Relaxed structures: In2Al4N3As3

In In2Al4N3As3, every As atom was replaced by P or Sb. Each began in the structure of In2Al4N3As3, and the atoms and the lattice relaxed within its symmetry.

In2Al4N3As3 (Cm), relaxed in r2SCAN (VASP):
{"group": "Cm", "cell": {"a": 13.758, "b": 3.627, "c": 8.715, "beta": 105.58}, "sites": [["Al", "2a", 0.0616, 0, 0.6527], ["Al", "2a", 0.1945, 0.5, 0.9232], ["Al", "2a", 0.3847, 0, 0.2714], ["Al", "2a", 0.4688, 0, 0.8626], ["As", "2a", 0.2611, 0, 0.4142], ["As", "2a", 0.316, 0, 0.9814], ["As", "2a", 0.491, 0.5, 0.3629], ["In", "2a", 0.102, 0, 0.1726], ["In", "2a", 0.2822, 0.5, 0.6263], ["N", "2a", 0.0912, 0.5, 0.026], ["N", "2a", 0.1306, 0.5, 0.7041], ["N", "2a", 0.4562, 0.5, 0.7626]]}

In2Al4N3As3 (Cm), relaxed in PBEsol (VASP):
{"group": "Cm", "cell": {"a": 13.821, "b": 3.58, "c": 8.755, "beta": 105.39}, "sites": [["Al", "2a", 0.0628, 0, 0.6525], ["Al", "2a", 0.1941, 0.5, 0.9232], ["Al", "2a", 0.382, 0, 0.2684], ["Al", "2a", 0.4704, 0, 0.8607], ["As", "2a", 0.2592, 0, 0.4139], ["As", "2a", 0.3171, 0, 0.9787], ["As", "2a", 0.491, 0.5, 0.3634], ["In", "2a", 0.1007, 0, 0.1723], ["In", "2a", 0.2844, 0.5, 0.6347], ["N", "2a", 0.091, 0.5, 0.0263], ["N", "2a", 0.1298, 0.5, 0.7046], ["N", "2a", 0.4573, 0.5, 0.7614]]}

In2Al4N3P3 (Cm), relaxed in PBEsol (VASP):
{"group": "Cm", "cell": {"a": 13.4, "b": 3.568, "c": 8.556, "beta": 105.69}, "sites": [["Al", "2a", 0.0611, 0, 0.6482], ["Al", "2a", 0.1991, 0.5, 0.9269], ["Al", "2a", 0.3856, 0, 0.2719], ["Al", "2a", 0.4645, 0, 0.8659], ["In", "2a", 0.1028, 0, 0.1798], ["In", "2a", 0.2806, 0.5, 0.6148], ["N", "2a", 0.0917, 0.5, 0.0296], ["N", "2a", 0.1333, 0.5, 0.7019], ["N", "2a", 0.4523, 0.5, 0.76], ["P", "2a", 0.2622, 0, 0.4117], ["P", "2a", 0.3171, 0, 0.9863], ["P", "2a", 0.4897, 0.5, 0.3629]]}

In2Al4N3Sb3 (Cm), relaxed in PBEsol (VASP):
{"group": "Cm", "cell": {"a": 16.229, "b": 3.307, "c": 9.32, "beta": 101.34}, "sites": [["Al", "2a", 0.0155, 0.5, 0.8347], ["Al", "2a", 0.0644, 0, 0.6399], ["Al", "2a", 0.1814, 0.5, 0.8982], ["Al", "2a", 0.3404, 0, 0.2863], ["In", "2a", 0.104, 0, 0.1595], ["In", "2a", 0.3368, 0.5, 0.6887], ["N", "2a", 0.0961, 0.5, 0.0097], ["N", "2a", 0.1096, 0.5, 0.7156], ["N", "2a", 0.4769, 0.5, 0.7579], ["Sb", "2a", 0.2166, 0, 0.4313], ["Sb", "2a", 0.3181, 0, 0.9873], ["Sb", "2a", 0.4803, 0.5, 0.3509]]}

In2Al4N3Sb3 (Cm), held on the lattice of In2Al4N3As3, relaxed in r2SCAN (VASP):
{"group": "Cm", "cell": {"a": 13.759, "b": 3.627, "c": 8.714, "beta": 105.57}, "sites": [["Al", "2a", 0.0099, 0.5, 0.8299], ["Al", "2a", 0.0772, 0, 0.6487], ["Al", "2a", 0.2012, 0.5, 0.9184], ["Al", "2a", 0.3332, 0, 0.2627], ["In", "2a", 0.0748, 0, 0.1377], ["In", "2a", 0.3212, 0.5, 0.6746], ["N", "2a", 0.1049, 0.5, 0.0308], ["N", "2a", 0.1141, 0.5, 0.7144], ["N", "2a", 0.481, 0.5, 0.7708], ["Sb", "2a", 0.2193, 0, 0.4494], ["Sb", "2a", 0.3381, 0, 0.9668], ["Sb", "2a", 0.465, 0.5, 0.3557]]}

In2Al4N3Sb3 (Cm), held on the lattice of In2Al4N3As3, relaxed in PBEsol (VASP):
{"group": "Cm", "cell": {"a": 13.82, "b": 3.58, "c": 8.755, "beta": 105.39}, "sites": [["Al", "2a", 0.0122, 0.5, 0.8292], ["Al", "2a", 0.0806, 0, 0.6491], ["Al", "2a", 0.2041, 0.5, 0.9235], ["Al", "2a", 0.3258, 0, 0.2565], ["In", "2a", 0.0698, 0, 0.1371], ["In", "2a", 0.3219, 0.5, 0.6752], ["N", "2a", 0.1051, 0.5, 0.0315], ["N", "2a", 0.1188, 0.5, 0.7177], ["N", "2a", 0.4817, 0.5, 0.7664], ["Sb", "2a", 0.2143, 0, 0.4464], ["Sb", "2a", 0.3439, 0, 0.9685], ["Sb", "2a", 0.4618, 0.5, 0.359]]}
